Hf3PTe3 (P21/m)

The starting structure is a calculated one from the Alexandria database (agm005919591).

Our DFT code relaxed the cell in r2SCAN, with our DFT code's soft PAW datasets, plane waves to 500 eV, Gaussian smearing of 0.1 eV. That geometry also served for the hybrid HSE06 (our DFT code). A copy was also relaxed with PBEsol (our DFT code).

Computing times, on virtual CPUs of a shared AMD EPYC server
Method | k-points | One run
r2SCAN (our DFT code) | 4×8×3 | 83 s on 2 CPUs
r2SCAN (VASP) | 4×8×3 | not given
PBEsol (our DFT code) | 4×8×3 | 96 s on 1 CPU
r2SCAN+SOC (our DFT code) | 4×8×3 | 2.4 min on 6 CPUs
MVS (VASP) | 4×8×3 | not given
HSE06 (our DFT code) | 4×8×3 | 3.4 min on 12 CPUs
One run is the wall time to compute the 14-atom cell from scratch, at fixed geometry with those k-points, plus any analysis of its bands, orbitals and charges, which differs between methods.

The formation energy's elemental references include orthorhombic P. HSE06 tends to make a metal's bands too wide and its moments too large, so a GGA is often nearer to measurement. The density of states is a broadened average over interpolated bands, and can be 20% or more from the value at the Fermi level itself.

The crystal is monoclinic (P21/m). Its primitive cell in fractional coordinates:
a, b, c = 8.026, 3.909, 11.137 Å; α, β, γ = 90°, 89.7°, 90°
P 0.8863 0.25 0.6179
P 0.1137 0.75 0.3821
Te 0.8577 0.25 0.1232
Te 0.1423 0.75 0.8768
Te 0.3828 0.25 0.63
Te 0.6172 0.75 0.37
Te 0.3746 0.25 0.1254
Te 0.6254 0.75 0.8746
Hf 0.9056 0.25 0.3873
Hf 0.0944 0.75 0.6127
Hf 0.8822 0.25 0.8451
Hf 0.1178 0.75 0.1549
Hf 0.3168 0.25 0.3772
Hf 0.6832 0.75 0.6228

Formation energy (eV/atom): r2SCAN gives −1.070, PBEsol gives −0.979
Volume per atom (Å³): r2SCAN gives 24.96, PBEsol gives 23.70
Bulk modulus (GPa): PBEsol gives 66
Density of states within 0.4 eV of E_F (states/eV per atom): r2SCAN gives 0.35, HSE06 gives 0.30, PBEsol gives 0.38
Shear modulus (GPa): PBEsol gives 45
Debye temperature from elasticity (K): PBEsol gives 251

It has no band gap in r2SCAN, and the states at the Fermi level are mainly Hf d. It has none in HSE06 either. The machine-learned potential SevenNet-0 disagrees on the shear modulus, giving 28 GPa.

At 0 K, PBEsol finds no imaginary vibration at the zone centre.